Relaxed structures: Ga2AlAsSb2

In Ga2AlAsSb2, one Sb atom in 8 (site 3 of 3) was replaced by P, Ge or Sn. All runs used one cell of 24 atoms, in which the atoms and the lattice relaxed.

Ga2AlAsSb2 (P2), relaxed in r2SCAN:
{"group": "P2", "cell": {"a": 5.995, "b": 6.003, "c": 9.433, "beta": 108.52}, "sites": [["Al", "1b", 0, 0.7755, 0.5], ["Al", "1d", 0.5, 0.2246, 0.5], ["As", "2e", 0.1676, 0.0001, 0.3352], ["Ga", "2e", 0.1534, 0.2446, 0.8258], ["Ga", "2e", 0.3275, 0.7554, 0.1743], ["Sb", "1a", 0, 0.4999, 0], ["Sb", "1c", 0.5, 0.9999, 0], ["Sb", "2e", 0.33, 0.5001, 0.66]]}

Ga2AlAsSb2 (P2), relaxed in PBEsol:
{"group": "P2", "cell": {"a": 5.981, "b": 5.989, "c": 9.397, "beta": 108.54}, "sites": [["Al", "1b", 0, 0.7762, 0.5], ["Al", "1d", 0.5, 0.224, 0.5], ["As", "2e", 0.1672, 0.0001, 0.3344], ["Ga", "2e", 0.1536, 0.2448, 0.8258], ["Ga", "2e", 0.3277, 0.7551, 0.1743], ["Sb", "1a", 0, 0.4999, 0], ["Sb", "1c", 0.5, 0.9998, 0], ["Sb", "2e", 0.3298, 0.5001, 0.6597]]}

P substituting for Sb (site 3 of 3) in Ga2AlAsSb2 (P2), 1 in 8, relaxed in r2SCAN:
24
Lattice="5.9403 -0.0004 5.9415 -5.9403 0.0004 5.9415 2.9707 -8.851 0" pbc="T T T"
Al 1.485 -4.425 1.336
Sb 0.033 -5.884 2.973
Sb 2.938 -2.967 2.973
P 0 0 2.97
Ga 1.63 -7.434 4.377
Ga 1.341 -1.417 4.377
Al -1.463 -4.475 4.638
Al 4.434 -4.376 4.638
Sb 5.939 -8.845 5.941
As 2.963 -5.927 5.891
As 0.007 -2.924 5.891
Sb -2.968 -0.006 5.941
As -2.964 -5.93 5.991
As 5.935 -2.921 5.991
Al 1.485 -4.425 7.218
Ga 4.395 -7.302 7.385
Ga -1.424 -1.549 7.385
Ga -1.621 -7.42 7.511
Ga 4.592 -1.431 7.511
Sb -0.035 -5.82 8.911
Sb 3.005 -3.031 8.911
Sb 0 0 8.913
Ga 1.536 -7.289 10.431
Ga 1.435 -1.562 10.431

P substituting for Sb (site 3 of 3) in Ga2AlAsSb2 (P2), 1 in 8, relaxed in PBEsol:
24
Lattice="5.9259 -0.0006 5.9277 -5.9259 0.0006 5.9277 2.9638 -8.8173 0" pbc="T T T"
Al 1.482 -4.409 1.328
Sb 0.034 -5.859 2.968
Sb 2.93 -2.958 2.968
P 0 0 2.963
Ga 1.626 -7.409 4.363
Ga 1.338 -1.408 4.363
Al -1.458 -4.46 4.635
Al 4.422 -4.357 4.635
Sb 5.925 -8.813 5.927
As 2.955 -5.915 5.875
As 0.009 -2.903 5.875
Sb -2.961 -0.005 5.927
As -2.956 -5.917 5.98
As 5.919 -2.9 5.98
Al 1.482 -4.409 7.194
Ga 4.386 -7.274 7.37
Ga -1.422 -1.544 7.37
Ga -1.615 -7.394 7.498
Ga 4.579 -1.423 7.498
Sb -0.036 -5.791 8.889
Sb 3 -3.026 8.889
Sb 0 0 8.892
Ga 1.53 -7.259 10.404
Ga 1.434 -1.558 10.404

Ge substituting for Sb (site 3 of 3) in Ga2AlAsSb2 (P2), 1 in 8, relaxed in r2SCAN:
24
Lattice="5.9331 -0.0027 5.9446 -5.9331 0.0027 5.9446 2.9705 -8.9584 0" pbc="T T T"
Al 1.485 -4.479 1.333
Sb 0.022 -5.937 2.987
Sb 2.949 -3.021 2.987
Ge 0 0 2.976
Ga 1.641 -7.48 4.4
Ga 1.329 -1.479 4.4
Al -1.481 -4.494 4.623
Al 4.451 -4.464 4.623
Sb 0.005 -8.935 5.944
As 2.962 -5.975 5.923
As 0.009 -2.984 5.923
Sb 2.965 -0.023 5.944
As -2.959 -5.979 5.968
As 5.929 -2.98 5.968
Al 1.485 -4.479 7.258
Ga 4.405 -7.393 7.383
Ga -1.435 -1.565 7.383
Ga -1.631 -7.478 7.487
Ga 4.601 -1.48 7.487
Sb -0.019 -5.92 8.906
Sb 2.989 -3.039 8.906
Sb 0 0 8.916
Ga 1.53 -7.39 10.445
Ga 1.44 -1.568 10.445

Ge substituting for Sb (site 3 of 3) in Ga2AlAsSb2 (P2), 1 in 8, relaxed in PBEsol:
24
Lattice="5.9238 -0.0041 5.9323 -5.9238 0.0041 5.9323 2.968 -8.9119 0" pbc="T T T"
Al 1.484 -4.456 1.325
Sb 0.023 -5.903 2.984
Sb 2.945 -3.009 2.984
Ge 0 0 2.969
Ga 1.637 -7.449 4.385
Ga 1.331 -1.463 4.385
Al -1.479 -4.467 4.618
Al 4.446 -4.445 4.618
Sb 0.007 -8.88 5.932
As 2.954 -5.953 5.909
As 0.014 -2.959 5.909
Sb 2.96 -0.032 5.932
As -2.95 -5.955 5.959
As 5.918 -2.957 5.959
Al 1.484 -4.456 7.24
Ga 4.402 -7.354 7.365
Ga -1.435 -1.558 7.365
Ga -1.624 -7.446 7.475
Ga 4.592 -1.466 7.475
Sb -0.018 -5.887 8.886
Sb 2.986 -3.025 8.886
Sb 0 0 8.899
Ga 1.528 -7.35 10.423
Ga 1.44 -1.562 10.423

Sn substituting for Sb (site 3 of 3) in Ga2AlAsSb2 (P2), 1 in 8, spin-polarized, relaxed in r2SCAN:
24
Lattice="5.9591 -0.0003 5.9798 -5.9591 0.0003 5.9798 2.9801 -9.0407 0" pbc="T T T"
Al 1.49 -4.52 1.338
Sb 0.001 -5.963 3
Sb 2.979 -3.078 3
Sn 0 0 2.991
Ga 1.592 -7.44 4.513
Ga 1.388 -1.6 4.513
Al -1.499 -4.505 4.631
Al 4.479 -4.536 4.631
Sb 0.003 -9.023 5.979
As -2.986 -6.003 5.958
As 2.986 -5.996 6.002
As -0.006 -3.045 6.002
As 5.967 -3.038 5.958
Sb 2.977 -0.017 5.979
Al 1.49 -4.52 7.344
Ga 4.424 -7.47 7.445
Ga -1.593 -7.449 7.44
Ga -1.444 -1.571 7.445
Ga 4.573 -1.592 7.44
Sb -0.003 -5.988 8.961
Sb 2.983 -3.053 8.961
Sb 0 0 8.968
Ga 1.537 -7.477 10.498
Ga 1.443 -1.563 10.498

Sn substituting for Sb (site 3 of 3) in Ga2AlAsSb2 (P2), 1 in 8, spin-polarized, relaxed in PBEsol:
24
Lattice="5.9454 -0.0009 5.9651 -5.9454 0.0009 5.9651 2.974 -9.004 0" pbc="T T T"
Al 1.487 -4.502 1.331
Sb 0 -5.936 2.993
Sb 2.974 -3.068 2.993
Sn 0 0 2.984
Ga 1.587 -7.413 4.497
Ga 1.387 -1.591 4.497
Al -1.497 -4.484 4.623
Al 4.471 -4.52 4.623
As -2.979 -5.986 5.944
As 5.953 -3.018 5.944
Sb 0.004 -8.983 5.965
As 2.979 -5.98 5.987
As -0.005 -3.024 5.987
Sb 2.97 -0.021 5.965
Al 1.487 -4.502 7.324
Ga -1.587 -7.422 7.424
Ga 4.417 -7.441 7.427
Ga -1.443 -1.563 7.427
Ga 4.561 -1.582 7.424
Sb -0.001 -5.965 8.939
Sb 2.975 -3.039 8.939
Sb 0 0 8.946
Ga 1.533 -7.45 10.473
Ga 1.441 -1.554 10.473
